Relaxed structures: MoP2

A uniaxial stress strained MoP2 along [001]. Positive strain is tensile. The atoms and the rest of the lattice relaxed, so that the only stress is the imposed one.

MoP2 (C2/m), relaxed in r2SCAN+SOC (our DFT code):
{"group": "C2/m", "cell": {"a": 8.479, "b": 3.169, "c": 7.491, "beta": 119.23}, "sites": [["Mo", "4i", 0.1582, 0, 0.2065], ["P", "4i", 0.1018, 0.5, 0.9039], ["P", "4i", 0.139, 0, 0.5253]]}

MoP2 (C2/m), relaxed in HSE06 (our DFT code):
{"group": "C2/m", "cell": {"a": 8.435, "b": 3.128, "c": 7.454, "beta": 119.4}, "sites": [["Mo", "4i", 0.1588, 0, 0.2069], ["P", "4i", 0.1012, 0.5, 0.9022], ["P", "4i", 0.1382, 0, 0.524]]}

MoP2 (C2/m), -2.4% uniaxial strain along [001], relaxed in r2SCAN (our DFT code):
{"group": "C2/m", "cell": {"a": 8.489, "b": 3.192, "c": 7.31, "beta": 118.54}, "sites": [["Mo", "4i", 0.1577, 0, 0.2053], ["P", "4i", 0.1005, 0.5, 0.9019], ["P", "4i", 0.1391, 0, 0.5276]]}

MoP2 (C2/m), -2.4% uniaxial strain along [001], relaxed in PBEsol (our DFT code):
{"group": "C2/m", "cell": {"a": 8.453, "b": 3.145, "c": 7.268, "beta": 118.49}, "sites": [["Mo", "4i", 0.1569, 0, 0.2047], ["P", "4i", 0.1016, 0.5, 0.8997], ["P", "4i", 0.1397, 0, 0.5277]]}

MoP2 (C2/m), -2.4% uniaxial strain along [001], relaxed in r2SCAN+SOC (our DFT code):
{"group": "C2/m", "cell": {"a": 8.49, "b": 3.192, "c": 7.31, "beta": 118.55}, "sites": [["Mo", "4i", 0.1577, 0, 0.2053], ["P", "4i", 0.1005, 0.5, 0.9019], ["P", "4i", 0.1391, 0, 0.5276]]}

MoP2 (C2/m), -2.4% uniaxial strain along [001], relaxed in HSE06 (our DFT code):
{"group": "C2/m", "cell": {"a": 8.446, "b": 3.147, "c": 7.274, "beta": 118.7}, "sites": [["Mo", "4i", 0.1585, 0, 0.2058], ["P", "4i", 0.1006, 0.5, 0.9006], ["P", "4i", 0.1383, 0, 0.5265]]}

MoP2 (C2/m), -2.4% uniaxial strain along [001], relaxed in LDA (CP2K):
{"group": "C2/m", "cell": {"a": 8.418, "b": 3.146, "c": 7.239, "beta": 118.52}, "sites": [["Mo", "4i", 0.157, 0, 0.2049], ["P", "4i", 0.1015, 0.5, 0.8995], ["P", "4i", 0.1395, 0, 0.5281]]}

MoP2 (C2/m), -1.2% uniaxial strain along [001], relaxed in r2SCAN (our DFT code):
{"group": "C2/m", "cell": {"a": 8.482, "b": 3.18, "c": 7.4, "beta": 118.89}, "sites": [["Mo", "4i", 0.158, 0, 0.206], ["P", "4i", 0.1012, 0.5, 0.9029], ["P", "4i", 0.1391, 0, 0.5264]]}

MoP2 (C2/m), -1.2% uniaxial strain along [001], relaxed in PBEsol (our DFT code):
{"group": "C2/m", "cell": {"a": 8.446, "b": 3.135, "c": 7.357, "beta": 118.85}, "sites": [["Mo", "4i", 0.1573, 0, 0.2054], ["P", "4i", 0.1023, 0.5, 0.9009], ["P", "4i", 0.1396, 0, 0.5263]]}

MoP2 (C2/m), -1.2% uniaxial strain along [001], relaxed in r2SCAN+SOC (our DFT code):
{"group": "C2/m", "cell": {"a": 8.483, "b": 3.179, "c": 7.4, "beta": 118.89}, "sites": [["Mo", "4i", 0.158, 0, 0.206], ["P", "4i", 0.1012, 0.5, 0.9029], ["P", "4i", 0.139, 0, 0.5264]]}

MoP2 (C2/m), -1.2% uniaxial strain along [001], relaxed in HSE06 (our DFT code):
{"group": "C2/m", "cell": {"a": 8.439, "b": 3.138, "c": 7.363, "beta": 119.05}, "sites": [["Mo", "4i", 0.1587, 0, 0.2064], ["P", "4i", 0.101, 0.5, 0.9016], ["P", "4i", 0.1383, 0, 0.5253]]}

MoP2 (C2/m), -1.2% uniaxial strain along [001], relaxed in LDA (CP2K):
{"group": "C2/m", "cell": {"a": 8.411, "b": 3.135, "c": 7.328, "beta": 118.88}, "sites": [["Mo", "4i", 0.1573, 0, 0.2056], ["P", "4i", 0.1021, 0.5, 0.9006], ["P", "4i", 0.1394, 0, 0.5267]]}

MoP2 (C2/m), +1.2% uniaxial strain along [001], relaxed in r2SCAN (our DFT code):
{"group": "C2/m", "cell": {"a": 8.477, "b": 3.161, "c": 7.581, "beta": 119.57}, "sites": [["Mo", "4i", 0.1584, 0, 0.207], ["P", "4i", 0.1023, 0.5, 0.9049], ["P", "4i", 0.1391, 0, 0.5245]]}

MoP2 (C2/m), +1.2% uniaxial strain along [001], relaxed in PBEsol (our DFT code):
{"group": "C2/m", "cell": {"a": 8.438, "b": 3.117, "c": 7.537, "beta": 119.55}, "sites": [["Mo", "4i", 0.158, 0, 0.2064], ["P", "4i", 0.1034, 0.5, 0.9032], ["P", "4i", 0.1395, 0, 0.5241]]}

MoP2 (C2/m), +1.2% uniaxial strain along [001], relaxed in r2SCAN+SOC (our DFT code):
{"group": "C2/m", "cell": {"a": 8.477, "b": 3.161, "c": 7.581, "beta": 119.56}, "sites": [["Mo", "4i", 0.1584, 0, 0.2069], ["P", "4i", 0.1023, 0.5, 0.905], ["P", "4i", 0.1391, 0, 0.5245]]}

MoP2 (C2/m), +1.2% uniaxial strain along [001], relaxed in HSE06 (our DFT code):
{"group": "C2/m", "cell": {"a": 8.432, "b": 3.119, "c": 7.543, "beta": 119.73}, "sites": [["Mo", "4i", 0.159, 0, 0.2074], ["P", "4i", 0.1013, 0.5, 0.9027], ["P", "4i", 0.1381, 0, 0.5229]]}

MoP2 (C2/m), +1.2% uniaxial strain along [001], relaxed in LDA (CP2K):
{"group": "C2/m", "cell": {"a": 8.401, "b": 3.117, "c": 7.506, "beta": 119.57}, "sites": [["Mo", "4i", 0.158, 0, 0.2067], ["P", "4i", 0.1032, 0.5, 0.9025], ["P", "4i", 0.1393, 0, 0.5244]]}

MoP2 (C2/m), +2.4% uniaxial strain along [001], relaxed in r2SCAN (our DFT code):
{"group": "C2/m", "cell": {"a": 8.477, "b": 3.153, "c": 7.671, "beta": 119.88}, "sites": [["Mo", "4i", 0.1586, 0, 0.2074], ["P", "4i", 0.1026, 0.5, 0.9057], ["P", "4i", 0.1391, 0, 0.5238]]}

MoP2 (C2/m), +2.4% uniaxial strain along [001], relaxed in PBEsol (our DFT code):
{"group": "C2/m", "cell": {"a": 8.434, "b": 3.11, "c": 7.626, "beta": 119.86}, "sites": [["Mo", "4i", 0.1582, 0, 0.2069], ["P", "4i", 0.1037, 0.5, 0.9041], ["P", "4i", 0.1395, 0, 0.5232]]}

MoP2 (C2/m), +2.4% uniaxial strain along [001], relaxed in r2SCAN+SOC (our DFT code):
{"group": "C2/m", "cell": {"a": 8.476, "b": 3.155, "c": 7.671, "beta": 119.89}, "sites": [["Mo", "4i", 0.1586, 0, 0.2073], ["P", "4i", 0.1026, 0.5, 0.9057], ["P", "4i", 0.1392, 0, 0.5238]]}

MoP2 (C2/m), +2.4% uniaxial strain along [001], relaxed in HSE06 (our DFT code):
{"group": "C2/m", "cell": {"a": 8.431, "b": 3.115, "c": 7.632, "beta": 120.06}, "sites": [["Mo", "4i", 0.1591, 0, 0.2077], ["P", "4i", 0.1016, 0.5, 0.9037], ["P", "4i", 0.1382, 0, 0.5223]]}

MoP2 (C2/m), +2.4% uniaxial strain along [001], relaxed in LDA (CP2K):
{"group": "C2/m", "cell": {"a": 8.399, "b": 3.109, "c": 7.595, "beta": 119.89}, "sites": [["Mo", "4i", 0.1582, 0, 0.2072], ["P", "4i", 0.1035, 0.5, 0.9033], ["P", "4i", 0.1393, 0, 0.5236]]}

MoP2 (C2/m), +2.4% uniaxial strain along [001], other dimensions held, relaxed in r2SCAN (our DFT code):
{"group": "C2/m", "cell": {"a": 8.527, "b": 3.17, "c": 7.671, "beta": 119.81}, "sites": [["Mo", "4i", 0.1584, 0, 0.2073], ["P", "4i", 0.102, 0.5, 0.9056], ["P", "4i", 0.1391, 0, 0.5242]]}

MoP2 (C2/m), +2.4% uniaxial strain along [001], other dimensions held, relaxed in PBEsol (our DFT code):
{"group": "C2/m", "cell": {"a": 8.489, "b": 3.126, "c": 7.626, "beta": 119.78}, "sites": [["Mo", "4i", 0.158, 0, 0.2068], ["P", "4i", 0.1032, 0.5, 0.904], ["P", "4i", 0.1396, 0, 0.5237]]}

MoP2 (C2/m), +2.4% uniaxial strain along [001], other dimensions held, relaxed in r2SCAN+SOC (our DFT code):
{"group": "C2/m", "cell": {"a": 8.529, "b": 3.169, "c": 7.671, "beta": 119.82}, "sites": [["Mo", "4i", 0.1584, 0, 0.2072], ["P", "4i", 0.102, 0.5, 0.9057], ["P", "4i", 0.1392, 0, 0.5242]]}

MoP2 (C2/m), +2.4% uniaxial strain along [001], other dimensions held, relaxed in HSE06 (our DFT code):
{"group": "C2/m", "cell": {"a": 8.484, "b": 3.128, "c": 7.632, "beta": 119.98}, "sites": [["Mo", "4i", 0.159, 0, 0.2077], ["P", "4i", 0.101, 0.5, 0.9035], ["P", "4i", 0.1381, 0, 0.5227]]}

MoP2 (C2/m), +2.4% uniaxial strain along [001], other dimensions held, relaxed in LDA (CP2K):
{"group": "C2/m", "cell": {"a": 8.453, "b": 3.125, "c": 7.595, "beta": 119.82}, "sites": [["Mo", "4i", 0.158, 0, 0.207], ["P", "4i", 0.103, 0.5, 0.9033], ["P", "4i", 0.1394, 0, 0.5241]]}
